HfRu2MoO8 (P2/m)

HfRu2MoO8 was modelled from HfRu2IrO8 (P2/m; itself made from RuO2 by substitution) by replacing Ir by Mo.

Method
PBEsol: plane-wave DFT (VASP), gave the structure
SevenNet-l3i5: machine-learned potential, relaxed for itself
LAK: meta-GGA DFT (VASP), at the PBEsol geometry

Computing times, on virtual CPUs of a shared server
Method | k-points | One run
PBEsol (VASP) | 7×10×4 | 2.9 min on 4 CPUs
LAK (VASP) | 7×10×4 | 3.4 min on 8 CPUs
SevenNet-l3i5 | n/a | under 1 s on 1 CPU
One run is the wall time to compute the 12-atom cell from scratch, at fixed geometry with those k-points, plus any analysis of its bands, orbitals and charges, which differs between methods.

The density of states is a broadened average over interpolated bands, and can be 20% or more from the value at the Fermi level itself.

Properties
Formation energy (eV/atom): PBEsol gives −1.888
Volume per atom (Å³): PBEsol gives 11.07, SevenNet-l3i5 gives 11.68
Bulk modulus (GPa): SevenNet-l3i5 gives 197
Density of states within 0.4 eV of E_F (states/eV per atom): PBEsol gives 0.72, LAK gives 0.65

It has no band gap in PBEsol.

Stability
At 0 K, SevenNet-l3i5 finds no imaginary vibration in a supercell of 48 atoms.

Structure
{"space_group": "P2/m (No. 10)", "abc_angstrom": [4.671, 3.063, 9.286], "angles": [90, 90.68, 90], "sites": [["O", "2n", 0.7982, 0.5, 0.0992], ["O", "2n", 0.197, 0.5, 0.3955], ["O", "2m", 0.3209, 0, 0.6601], ["O", "2m", 0.2986, 0, 0.1468], ["Ru", "2n", 0.4977, 0.5, 0.2449], ["Hf", "1c", 0, 0, 0.5], ["Mo", "1a", 0, 0, 0]]}